Computed properties of Ge6S2Te3Se (Cm)

Ge6S2Te3Se was built from Cd3STe2 (P3m1) by replacing 25% of the Te by Se in an ordered pattern, then replacing Cd by Ge.

Method
The geometry is from PBEsol (our DFT code, 420 eV cutoff) under symmetry constraints. Values from the hybrid HSE06 (our DFT code) and the machine-learned potential PET-MAD-S 1.6 follow a separate relaxation.

Computing times, on virtual CPUs of a shared AMD EPYC server
Method | k-points | One run
PBEsol (our DFT code) | 5×4×5 | 80 s on 1 CPU
r2SCAN (our DFT code) | 5×4×5 | 74 s on 1 CPU
B3LYP (VASP) | 3×2×3 | not given
HSE06 (our DFT code) | 4×3×4 | 74 s on 4 CPUs
PET-MAD-S 1.6 | n/a | under 1 s on 1 CPU
One run is the wall time to compute the 12-atom cell from scratch, at fixed geometry with those k-points, plus any analysis of its bands, orbitals and charges, which differs between methods. Semilocal runs correct the energies, forces and stresses of HSE06 (our DFT code) for a coarse k-mesh, and a single run's time leaves them out.

The cell's proportions changed by 99% as it relaxed. Spin-orbit coupling is left out of the properties listed below, though the crystal holds Te. The formation energy's elemental references include the S8 molecule. The HSE06 k-mesh is coarse, which can put its gap about 0.1 eV off.

Structure
data_Ge6S2Te3Se
_symmetry_space_group_name_H-M 'Cm'
_symmetry_Int_Tables_number 8
_cell_length_a 20.558
_cell_length_b 4.005
_cell_length_c 7.205
_cell_angle_alpha 90
_cell_angle_beta 109.23
_cell_angle_gamma 90
loop_
_atom_site_label
_atom_site_fract_x
_atom_site_fract_y
_atom_site_fract_z
S1 0.7284 0 0.6501
S2 0.2288 0 0.1647
Ge1 0.9794 0 0.9428
Ge2 0.4772 0 0.4648
Ge3 0.1609 0 0.4644
Ge4 0.6596 0 0.9747
Ge5 0.8103 0 0.4612
Ge6 0.3023 0 0.9492
Se1 0.3886 0 0.6594
Te1 0.8893 0 0.1631
Te2 0.0677 0 0.6768
Te3 0.5637 0 0.1726

Stability
The polar vibrations of monochalcogenides of Ge, Sn or Pb are sensitive to the pseudopotential, the basis and, with a narrow gap or none, the k-mesh. Under one functional, two programs can differ on them by tens of cm⁻¹, and even on whether the cell is stable, so a difference between methods needn't come from the functional. At 0 K, PBEsol finds no imaginary vibration at the zone centre.

Properties
Property | PBEsol | HSE06 | PET-MAD-S 1.6
Band gap (eV) | 0.37 | 0.70 | n/a
Formation energy (eV/atom) | −0.166 | −0.092 | −0.091
Volume per atom (Å³) | 23.34 | 25.02 | 25.29
Bulk modulus (GPa) | 44 | n/a | 29

In PBEsol the gap is direct; the valence edge is mainly Ge s and Te p. The hybrid B3LYP in the program VASP disagrees on the band gap, giving 1.09 eV.